Hg5ZnSeSTe4 (P3m1)

This crystal was built from Cd5ZnS2Te4 (P3m1; itself made from CdTe by substitution) by replacing Cd by Hg, then making a 1 + 1 superlattice of S and Se (0001) planes (on the ordered crystal's own axes).

How was it computed?
VASP relaxed the cell in r2SCAN, with PBE PAW potentials (S, Zn, Se, Te, Hg), a 450 eV cutoff, Gaussian smearing of 0.02 eV. A copy was also relaxed with PBEsol (VASP) and the machine-learned potential SevenNet-0.

Computing times, on virtual CPUs of a shared Intel Xeon server
Method | k-points | One run
r2SCAN (VASP) | 7×7×1 | not given
r2SCAN (GPAW) | 7×7×1 | 1.8 min on 8 CPUs
PBEsol (VASP) | 7×7×1 | not given
SCAN (VASP) | 7×7×1 | not given
HSE06 (VASP) | 4×4×1 | not given
B3LYP (VASP) | 4×4×1 | not given
SevenNet-0 | n/a | under 1 s on 1 CPU
One run is the wall time to compute the 12-atom cell from scratch, at fixed geometry with those k-points, plus any analysis of its bands, orbitals and charges, which differs between methods.

The formation energy's elemental references include the S8 molecule.

What does the calculation predict?
Method | Formation energy (eV/atom) | Volume per atom (Å³) | Bulk modulus (GPa)
r2SCAN | −0.248 | 31.73 | n/a
PBEsol | −0.186 | 30.92 | n/a
SevenNet-0 | −0.225 | 32.96 | 36

It has no band gap in r2SCAN. The hybrid B3LYP in the program VASP disagrees on the band gap, giving 0.44 eV.

What is known of its stability?
At 0 K, SevenNet-0 finds a vibration that is very soft or unstable.

Where are the atoms?
The crystal is trigonal, P3m1 (No. 156), with a = 4.476 Å, c = 21.942 Å. Its sites are Se 1a (0, 0, 0.1157); S 1a (0, 0, 0.6279); Zn 1a (0, 0, 0.0042); Hg 1b (1/3, 2/3, 0.1544), 1c (2/3, 1/3, 0.3337), 1a (0, 0, 0.5117), 1b (1/3, 2/3, 0.6602), 1c (2/3, 1/3, 0.8397); Te 1b (1/3, 2/3, 0.2834), 1c (2/3, 1/3, 0.4616), 1b (1/3, 2/3, 0.7894), 1c (2/3, 1/3, 0.9680). Zn has 1 Se at 2.45 and 3 Te at 2.70 Å.